Relaxed structures: TiIrSb

A uniaxial stress strained TiIrSb along [110]. Positive strain is tensile. Indices refer to the conventional cell of the ordered crystal (F-43m). The atoms and the rest of the lattice relaxed, so that the only stress is the imposed one.

TiIrSb (F-43m), relaxed in AM05 (VASP):
{"group": "F-43m", "cell": {"a": 6.098}, "sites": [["Ir", "4c", 0.25, 0.25, 0.25], ["Sb", "4b", 0, 0, 0.5], ["Ti", "4a", 0, 0, 0]]}

TiIrSb (F-43m), -2.4% uniaxial strain along [110], relaxed in r2SCAN (VASP):
{"group": "Imm2", "cell": {"a": 4.237, "b": 4.369, "c": 6.198}, "sites": [["Ir", "2b", 0, 0.5, 0.2516], ["Sb", "2a", 0, 0, 0.4964], ["Ti", "2a", 0, 0, 0.002]]}

TiIrSb (F-43m), -2.4% uniaxial strain along [110], relaxed in PBEsol (Quantum ESPRESSO):
{"group": "Imm2", "cell": {"a": 4.214, "b": 4.345, "c": 6.168}, "sites": [["Ir", "2b", 0, 0.5, 0.7483], ["Sb", "2a", 0, 0, 0.5039], ["Ti", "2a", 0, 0, 0.9978]]}

TiIrSb (F-43m), -2.4% uniaxial strain along [110], relaxed in AM05 (VASP):
{"group": "Imm2", "cell": {"a": 4.209, "b": 4.339, "c": 6.16}, "sites": [["Ir", "2b", 0, 0.5, 0.2516], ["Sb", "2a", 0, 0, 0.4962], ["Ti", "2a", 0, 0, 0.0022]]}

TiIrSb (F-43m), -1.2% uniaxial strain along [110], relaxed in r2SCAN (VASP):
{"group": "Imm2", "cell": {"a": 4.289, "b": 4.355, "c": 6.168}, "sites": [["Ir", "2b", 0, 0.5, 0.7492], ["Sb", "2a", 0, 0, 0.5018], ["Ti", "2a", 0, 0, 0.9991]]}

TiIrSb (F-43m), -1.2% uniaxial strain along [110], relaxed in PBEsol (Quantum ESPRESSO):
{"group": "Imm2", "cell": {"a": 4.266, "b": 4.331, "c": 6.136}, "sites": [["Ir", "2b", 0, 0.5, 0.7491], ["Sb", "2a", 0, 0, 0.5019], ["Ti", "2a", 0, 0, 0.999]]}

TiIrSb (F-43m), -1.2% uniaxial strain along [110], relaxed in AM05 (VASP):
{"group": "Imm2", "cell": {"a": 4.26, "b": 4.325, "c": 6.128}, "sites": [["Ir", "2b", 0, 0.5, 0.7492], ["Sb", "2a", 0, 0, 0.5018], ["Ti", "2a", 0, 0, 0.999]]}

TiIrSb (F-43m), +1.2% uniaxial strain along [110], relaxed in r2SCAN (VASP):
{"group": "Imm2", "cell": {"a": 4.328, "b": 4.393, "c": 6.113}, "sites": [["Ir", "2b", 0, 0.5, 0.7491], ["Sb", "2a", 0, 0, 0.5016], ["Ti", "2a", 0, 0, 0.9992]]}

TiIrSb (F-43m), +1.2% uniaxial strain along [110], relaxed in PBEsol (Quantum ESPRESSO):
{"group": "Imm2", "cell": {"a": 4.304, "b": 4.369, "c": 6.078}, "sites": [["Ir", "2b", 0, 0.5, 0.2509], ["Sb", "2a", 0, 0, 0.4982], ["Ti", "2a", 0, 0, 0.0008]]}

TiIrSb (F-43m), +1.2% uniaxial strain along [110], relaxed in AM05 (VASP):
{"group": "Imm2", "cell": {"a": 4.299, "b": 4.364, "c": 6.07}, "sites": [["Ir", "2b", 0, 0.5, 0.2509], ["Sb", "2a", 0, 0, 0.4983], ["Ti", "2a", 0, 0, 0.0008]]}

TiIrSb (F-43m), +2.4% uniaxial strain along [110], relaxed in r2SCAN (VASP):
{"group": "Imm2", "cell": {"a": 4.316, "b": 4.446, "c": 6.088}, "sites": [["Ir", "2b", 0, 0.5, 0.7482], ["Sb", "2a", 0, 0, 0.5032], ["Ti", "2a", 0, 0, 0.9986]]}

TiIrSb (F-43m), +2.4% uniaxial strain along [110], relaxed in PBEsol (Quantum ESPRESSO):
{"group": "Imm2", "cell": {"a": 4.292, "b": 4.421, "c": 6.053}, "sites": [["Ir", "2b", 0, 0.5, 0.7481], ["Sb", "2a", 0, 0, 0.5034], ["Ti", "2a", 0, 0, 0.9985]]}

TiIrSb (F-43m), +2.4% uniaxial strain along [110], relaxed in AM05 (VASP):
{"group": "Imm2", "cell": {"a": 4.287, "b": 4.416, "c": 6.045}, "sites": [["Ir", "2b", 0, 0.5, 0.7482], ["Sb", "2a", 0, 0, 0.5033], ["Ti", "2a", 0, 0, 0.9985]]}

TiIrSb (F-43m), +2.4% uniaxial strain along [110], other dimensions held, relaxed in r2SCAN (VASP):
{"group": "Imm2", "cell": {"a": 4.341, "b": 4.446, "c": 6.14}, "sites": [["Ir", "2b", 0, 0.5, 0.7485], ["Sb", "2a", 0, 0, 0.5025], ["Ti", "2a", 0, 0, 0.999]]}

TiIrSb (F-43m), +2.4% uniaxial strain along [110], other dimensions held, relaxed in PBEsol (Quantum ESPRESSO):
{"group": "Imm2", "cell": {"a": 4.317, "b": 4.421, "c": 6.106}, "sites": [["Ir", "2b", 0, 0.5, 0.7485], ["Sb", "2a", 0, 0, 0.5026], ["Ti", "2a", 0, 0, 0.9989]]}

TiIrSb (F-43m), +2.4% uniaxial strain along [110], other dimensions held, relaxed in AM05 (VASP):
{"group": "Imm2", "cell": {"a": 4.312, "b": 4.416, "c": 6.098}, "sites": [["Ir", "2b", 0, 0.5, 0.2515], ["Sb", "2a", 0, 0, 0.4974], ["Ti", "2a", 0, 0, 0.0011]]}
